Relaxed structures: LaAl

The amount of Cd in LaAl was varied, by putting it in place of one Al atom (4-fold site) in cells of 32, 16 and 8 atoms. In each cell the atoms and the lattice relaxed.

Cd substituting for Al (4-fold site) in LaAl (Cmcm), 6.25% Cd, relaxed in r2SCAN:
{"group": "C2/m", "cell": {"a": 11.555, "b": 18.942, "c": 9.712, "beta": 126.43}, "sites": [["Al", "2b", 0, 0.5, 0], ["Al", "4f", 0.25, 0.25, 0.5], ["Al", "4h", 0, 0.2498, 0.5], ["Al", "4i", 0.2228, 0.5, 0.6976], ["Al", "4i", 0.2254, 0, 0.7005], ["Al", "4i", 0.2474, 0.5, 0.999], ["Al", "8j", 0.025, 0.2499, 0.8006], ["Cd", "2a", 0, 0, 0], ["La", "8j", 0.0437, 0.4117, 0.3375], ["La", "8j", 0.0449, 0.0889, 0.3421], ["La", "8j", 0.2066, 0.3386, 0.1619], ["La", "8j", 0.2079, 0.1624, 0.1646]]}

Cd substituting for Al (4-fold site) in LaAl (Cmcm), 6.25% Cd, relaxed in PBEsol:
{"group": "C2/m", "cell": {"a": 11.336, "b": 18.746, "c": 9.56, "beta": 126.32}, "sites": [["Al", "2b", 0, 0.5, 0], ["Al", "4f", 0.25, 0.25, 0.5], ["Al", "4h", 0, 0.25, 0.5], ["Al", "4i", 0.2202, 0.5, 0.692], ["Al", "4i", 0.2225, 0, 0.6949], ["Al", "4i", 0.2482, 0.5, 0.9993], ["Al", "8j", 0.0278, 0.2499, 0.8064], ["Cd", "2a", 0, 0, 0], ["La", "8j", 0.0421, 0.4109, 0.3341], ["La", "8j", 0.0431, 0.0897, 0.3386], ["La", "8j", 0.2082, 0.3393, 0.1654], ["La", "8j", 0.2093, 0.1614, 0.1673]]}

Cd substituting for Al (4-fold site) in LaAl (Cmcm), 6.25% Cd, relaxed in HSE06:
{"group": "C2/m", "cell": {"a": 11.643, "b": 18.891, "c": 9.732, "beta": 126.64}, "sites": [["Al", "2b", 0, 0.5, 0], ["Al", "4f", 0.25, 0.25, 0.5], ["Al", "4h", 0, 0.2498, 0.5], ["Al", "4i", 0.2228, 0.5, 0.6972], ["Al", "4i", 0.2254, 0, 0.7003], ["Al", "4i", 0.2473, 0.5, 0.9989], ["Al", "8j", 0.0251, 0.25, 0.801], ["Cd", "2a", 0, 0, 0], ["La", "8j", 0.0439, 0.4119, 0.3383], ["La", "8j", 0.0452, 0.0888, 0.3428], ["La", "8j", 0.2064, 0.3384, 0.161], ["La", "8j", 0.2077, 0.1625, 0.1644]]}

Cd substituting for Al (4-fold site) in LaAl (Cmcm), 12.5% Cd, relaxed in r2SCAN:
{"group": "C2/m", "cell": {"a": 13.971, "b": 9.457, "c": 7.861, "beta": 124.1}, "sites": [["Al", "2d", 0, 0.5, 0.5], ["Al", "4i", 0.1249, 0.5, 0.9261], ["Al", "4i", 0.125, 0, 0.426], ["Al", "4i", 0.2473, 0.5, 0.747], ["Cd", "2a", 0, 0, 0], ["La", "8j", 0.1254, 0.3259, 0.289], ["La", "8j", 0.127, 0.1776, 0.784]]}

Cd substituting for Al (4-fold site) in LaAl (Cmcm), 12.5% Cd, relaxed in PBEsol:
{"group": "C2/m", "cell": {"a": 13.732, "b": 9.364, "c": 7.738, "beta": 124.21}, "sites": [["Al", "2d", 0, 0.5, 0.5], ["Al", "4i", 0.1249, 0.5, 0.9318], ["Al", "4i", 0.125, 0, 0.4314], ["Al", "4i", 0.2482, 0.5, 0.7483], ["Cd", "2a", 0, 0, 0], ["La", "8j", 0.1252, 0.3237, 0.2917], ["La", "8j", 0.127, 0.1797, 0.787]]}

Cd substituting for Al (4-fold site) in LaAl (Cmcm), 12.5% Cd, relaxed in HSE06:
{"group": "C2/m", "cell": {"a": 14.035, "b": 9.438, "c": 7.855, "beta": 123.87}, "sites": [["Al", "2d", 0, 0.5, 0.5], ["Al", "4i", 0.125, 0.5, 0.9267], ["Al", "4i", 0.125, 0, 0.4268], ["Al", "4i", 0.2472, 0.5, 0.7467], ["Cd", "2a", 0, 0, 0], ["La", "8j", 0.1254, 0.3259, 0.2887], ["La", "8j", 0.127, 0.1776, 0.7839]]}

Cd substituting for Al (4-fold site) in LaAl (Cmcm), 25% Cd, relaxed in r2SCAN:
{"group": "C2/m", "cell": {"a": 7.923, "b": 9.458, "c": 5.801, "beta": 90.17}, "sites": [["Al", "2c", 0, 0, 0.5], ["Al", "4i", 0.1993, 0.5, 0.2505], ["Cd", "2a", 0, 0, 0], ["La", "8j", 0.1568, 0.3249, 0.7452]]}

Cd substituting for Al (4-fold site) in LaAl (Cmcm), 25% Cd, relaxed in PBEsol:
{"group": "C2/m", "cell": {"a": 7.805, "b": 9.35, "c": 5.697, "beta": 90.09}, "sites": [["Al", "2c", 0, 0, 0.5], ["Al", "4i", 0.1947, 0.5, 0.2504], ["Cd", "2a", 0, 0, 0], ["La", "8j", 0.1589, 0.3233, 0.7455]]}

Cd substituting for Al (4-fold site) in LaAl (Cmcm), 25% Cd, relaxed in HSE06:
{"group": "C2/m", "cell": {"a": 7.919, "b": 9.449, "c": 5.846, "beta": 90.24}, "sites": [["Al", "2c", 0, 0, 0.5], ["Al", "4i", 0.1979, 0.5, 0.2506], ["Cd", "2a", 0, 0, 0], ["La", "8j", 0.1575, 0.3248, 0.7454]]}
